Triclinic NaMn2Si3O9 from first principles

The starting structure is Materials Project mp-1193750.

Method
VASP relaxed the atoms and the lattice in PBE+U, with PBE PAW potentials (O, Na_pv, Si, Mn_pv), a 520 eV cutoff, Gaussian smearing of 0.05 eV, U = 3.9 eV on Mn d and 4×3×3 k-points along the computed cell's own vectors. r2SCAN was run once at that geometry, with no U, from the same starting spins. The spins are collinear and spin–orbit coupling is left out, so no moment has an orbital part. An atom's moment is the part within a sphere round it, so the atoms' moments needn't add up to the cell's. In a test, such moments on V to Ni lay typically 0.2 to 0.4 μB from measured ordered moments. In a test, a search of spin orders like the one below ended with antiparallel spins for three in four known antiferromagnets, and with parallel ones for seven in eight ferromagnets.

Computing times, on virtual CPUs of a shared server
Method | k-points | Work | Runs | Total CPU time
PBE+U (VASP) | 4×3×3 | 1 cell of 30 atoms, relaxed | 7 | 4.3 h
r2SCAN (VASP) | 4×3×3 | 1 cell of 30 atoms, fixed geometry | 1 | 66 min
A total includes any relaxation, mostly from another method's geometry, and further runs for band edges, spin states, other properties or references, whose cells and meshes can differ.

In a metal, r2SCAN tends to overstate moments. The PBE+U formation energy is against the pure elements, each relaxed by the same method but with no U on Mn. It includes the fitted corrections of Wang et al. (2021) that the Materials Project uses: −0.687 eV for each O and −1.668 eV for each Mn. In a test on known compounds, such values lay typically 0.05 eV per atom from measured enthalpies, and over 0.18 in one case of ten. It doesn't show whether the crystal is stable against other compounds.

Structure
The crystal is triclinic (P-1). Its 30-atom cell in POSCAR format:
NaMn2Si3O9
1.0
6.5878 0.0018 -0.0115
0.1594 7.2418 -0.0363
0.3776 1.178 7.3954
O Na Si Mn
18 2 6 4
Direct
0.8886 0.2241 0.675
0.1114 0.7759 0.325
0.0599 0.2632 0.3245
0.9401 0.7368 0.6755
0.4339 0.5258 0.1823
0.5661 0.4742 0.8177
0.4256 0.1106 0.1569
0.5744 0.8894 0.8431
0.8454 0.5807 0.067
0.1546 0.4193 0.933
0.8364 0.0843 0.0626
0.1636 0.9157 0.9374
0.7303 0.4643 0.4096
0.2697 0.5357 0.5904
0.7014 0.1025 0.4045
0.2986 0.8975 0.5955
0.6448 0.8019 0.2753
0.3552 0.1981 0.7247
0.6211 0.7235 0.5856
0.3789 0.2765 0.4144
0.6555 0.5931 0.2178
0.3445 0.4069 0.7822
0.6447 0.0278 0.213
0.3553 0.9722 0.787
0.856 0.2626 0.4575
0.144 0.7374 0.5425
0.8526 0.4172 0.8569
0.1474 0.5828 0.1431
0.8675 0.936 0.8395
0.1325 0.064 0.1605

Spin moments in μB, in the same order of atoms:
PBE+U: 0.01 0.01 0.00 0.00 −0.01 −0.01 −0.01 −0.01 −0.04 −0.04 −0.04 −0.04 0.00 0.00 0.00 0.00 0.00 0.00 0.00 0.00 0.01 0.01 0.01 0.01 0.01 0.01 4.35 4.35 4.34 4.34
r2SCAN: 0.04 0.04 0.03 0.03 0.02 0.02 0.02 0.02 −0.01 −0.01 0.00 0.00 0.00 0.00 0.00 0.00 0.00 0.00 0.00 0.00 0.01 0.01 0.01 0.01 0.01 0.01 4.23 4.23 4.20 4.20

Results
Property | Method and value
Net spin moment of the 30-atom cell | PBE+U gives 18.00 μB, r2SCAN gives 18.00 μB
Formation energy | PBE+U gives −2.759 eV/atom
Volume | PBE+U gives 11.77 Å³ per atom

In PBE+U the state given has parallel spins, and no gap or one of under 0.1 eV. Its spins started with sizes of 5 μB on Mn. The crystal was first relaxed from a start with parallel spins, and two other patterns of signs were then tried at that geometry. The first state is the one given. The nearest other had antiparallel spins that don't cancel, with a net moment of 8.96 μB for this cell, and lay 49 meV per atom of Mn above it. An order that wasn't tried may lie lower. The relaxation kept the symmetry of the atoms and their starting spins. Any distortions of under 0.02 Å were then averaged out.